Crystal record: CsCrAs2Te7 (C2)

This crystal was built from CsCrP2Te7 (C2; itself made from CsCrP2S7 by substitution) by replacing P by As. The last PBE run on this cell left a force of 0.32 eV/Å and a stress of 0.8 GPa, so it isn't at rest in the electronic state that this run found.

The geometry is from PBE (Quantum ESPRESSO, 40 Ry cutoff) under symmetry constraints. Single-point runs followed with SCAN (VASP). Values from the machine-learned potential MACE-MPA-0 follow a separate relaxation.

Computing times, on virtual CPUs of a shared server
Method | k-points | One run
PBE (Quantum ESPRESSO) | 3×3×3 | 6.3 min on 8 CPUs
SCAN (VASP) | 3×3×3 | not given
HSEsol (VASP) | 2×2×2 | not given
MACE-MPA-0 | n/a | under 1 s on 1 CPU
One run is the wall time to compute the 11-atom cell from scratch, at fixed geometry with those k-points, plus any analysis of its bands, orbitals and charges, which differs between methods.

Spin-orbit coupling is left out of the properties listed below, though the crystal holds Te. The spins were started parallel, and another order may lie lower. A review of the runs doubts the band gap, spin moment per atom and formation energy from PBE (Quantum ESPRESSO), as the run may have ended in a false, metastable or unconverged electronic or spin state.

The crystal is monoclinic (C2). Its primitive cell in POSCAR format:
CsCrAs2Te7
1.0
5.293 -5.5991 -0.0992
5.293 5.5991 -0.0992
-0.8914 0 7.8104
As Cr Te Cs
2 1 7 1
Direct
0.9556 0.6897 0.4221
0.3103 0.0444 0.5779
0.5122 0.4878 0.5
0.6615 0.6236 0.2296
0.3764 0.3385 0.7704
0.8288 0.5604 0.6963
0.4396 0.1712 0.3037
0.2076 0.4523 0.302
0.5477 0.7924 0.698
0.9634 0.0366 0.5
0.8465 0.1535 0

Cs has 8 Te at 3.97 to 4.27 Å; Cr has 6 Te at 2.68 to 2.77 Å.

At 0 K, MACE-MPA-0 finds a vibration that is very soft or unstable.

Band gap (eV): PBE gives 0.00, SCAN gives 0.36
Formation energy (eV/atom): PBE gives −0.033, MACE-MPA-0 gives −0.157
Spin moment per atom (μB): PBE gives 0.00, SCAN gives 0.27
Volume per atom (Å³): PBE gives 41.99, MACE-MPA-0 gives 40.69

It has no band gap in PBE. In GPAW, PBE converged to another spin state. Local-orbital LDA in the program CP2K has no result, as its relaxation didn't settle in 14 steps.